Relaxed structures: NiPdTi2

In NiPdTi2, every Ni atom was replaced by Fe, Co, Cu or Pt. Each began in the structure of NiPdTi2, and the atoms and the lattice relaxed within its symmetry.

PdPtTi2 (Pm), held on the lattice of NiPdTi2, relaxed in PBEsol (VASP):
{"group": "Pm", "cell": {"a": 2.724, "b": 4.369, "c": 4.761, "beta": 94.42}, "sites": [["Pd", "1b", 0.4889, 0.5, 0.8182], ["Pt", "1a", 0.5103, 0, 0.1818], ["Ti", "1a", 0.9445, 0, 0.6907], ["Ti", "1b", 0.0563, 0.5, 0.3093]]}
